Relaxed structures: BaSr2Zn

In BaSr2Zn, every Zn atom was replaced by Mg or Ga. Each began in the structure of BaSr2Zn, and the atoms and the lattice relaxed within its symmetry.

BaSr2Zn (P4/mmm), relaxed in BLYP (VASP):
{"group": "P4/mmm", "cell": {"a": 4.124, "c": 10.766}, "sites": [["Ba", "1a", 0, 0, 0], ["Sr", "2h", 0.5, 0.5, 0.3241], ["Zn", "1b", 0, 0, 0.5]]}

BaSr2Zn (P4/mmm), relaxed in OFR2 (VASP):
{"group": "P4/mmm", "cell": {"a": 3.975, "c": 10.65}, "sites": [["Ba", "1a", 0, 0, 0], ["Sr", "2h", 0.5, 0.5, 0.3274], ["Zn", "1b", 0, 0, 0.5]]}

BaSr2Zn (P4/mmm), relaxed in HSE06 (our DFT code):
{"group": "P4/mmm", "cell": {"a": 4.073, "c": 10.981}, "sites": [["Ba", "1a", 0, 0, 0], ["Sr", "2h", 0.5, 0.5, 0.325], ["Zn", "1b", 0, 0, 0.5]]}

BaSr2Mg (P4/mmm), relaxed in BLYP (VASP):
{"group": "P4/mmm", "cell": {"a": 4.316, "c": 10.766}, "sites": [["Ba", "1a", 0, 0, 0], ["Mg", "1b", 0, 0, 0.5], ["Sr", "2h", 0.5, 0.5, 0.3096]]}

BaSr2Mg (P4/mmm), relaxed in r2SCAN (our DFT code):
{"group": "P4/mmm", "cell": {"a": 4.245, "c": 10.962}, "sites": [["Ba", "1a", 0, 0, 0], ["Mg", "1b", 0, 0, 0.5], ["Sr", "2h", 0.5, 0.5, 0.3118]]}

BaSr2Mg (P4/mmm), relaxed in OFR2 (VASP):
{"group": "P4/mmm", "cell": {"a": 4.191, "c": 10.765}, "sites": [["Ba", "1a", 0, 0, 0], ["Mg", "1b", 0, 0, 0.5], ["Sr", "2h", 0.5, 0.5, 0.31]]}

BaSr2Mg (P4/mmm), relaxed in HSE06 (our DFT code):
{"group": "P4/mmm", "cell": {"a": 4.236, "c": 11.162}, "sites": [["Ba", "1a", 0, 0, 0], ["Mg", "1b", 0, 0, 0.5], ["Sr", "2h", 0.5, 0.5, 0.3107]]}

BaSr2Ga (P4/mmm), relaxed in BLYP (VASP):
{"group": "P4/mmm", "cell": {"a": 4.09, "c": 10.893}, "sites": [["Ba", "1a", 0, 0, 0], ["Ga", "1b", 0, 0, 0.5], ["Sr", "2h", 0.5, 0.5, 0.3275]]}

BaSr2Ga (P4/mmm), relaxed in r2SCAN (our DFT code):
{"group": "P4/mmm", "cell": {"a": 3.989, "c": 10.994}, "sites": [["Ba", "1a", 0, 0, 0], ["Ga", "1b", 0, 0, 0.5], ["Sr", "2h", 0.5, 0.5, 0.3314]]}

BaSr2Ga (P4/mmm), relaxed in HSE06 (our DFT code):
{"group": "P4/mmm", "cell": {"a": 4.066, "c": 10.772}, "sites": [["Ba", "1a", 0, 0, 0], ["Ga", "1b", 0, 0, 0.5], ["Sr", "2h", 0.5, 0.5, 0.3307]]}

BaSr2Mg (P4/mmm), held on the lattice of BaSr2Zn, relaxed in PBEsol (our DFT code):
{"group": "P4/mmm", "cell": {"a": 3.955, "c": 10.406}, "sites": [["Ba", "1a", 0, 0, 0], ["Mg", "1b", 0, 0, 0.5], ["Sr", "2h", 0.5, 0.5, 0.3006]]}

BaSr2Mg (P4/mmm), held on the lattice of BaSr2Zn, relaxed in BLYP (VASP):
{"group": "P4/mmm", "cell": {"a": 4.124, "c": 10.765}, "sites": [["Ba", "1a", 0, 0, 0], ["Mg", "1b", 0, 0, 0.5], ["Sr", "2h", 0.5, 0.5, 0.3058]]}

BaSr2Mg (P4/mmm), held on the lattice of BaSr2Zn, relaxed in r2SCAN (our DFT code):
{"group": "P4/mmm", "cell": {"a": 4.02, "c": 10.871}, "sites": [["Ba", "1a", 0, 0, 0], ["Mg", "1b", 0, 0, 0.5], ["Sr", "2h", 0.5, 0.5, 0.306]]}

BaSr2Mg (P4/mmm), held on the lattice of BaSr2Zn, relaxed in HSE06 (our DFT code):
{"group": "P4/mmm", "cell": {"a": 4.072, "c": 10.982}, "sites": [["Ba", "1a", 0, 0, 0], ["Mg", "1b", 0, 0, 0.5], ["Sr", "2h", 0.5, 0.5, 0.3076]]}
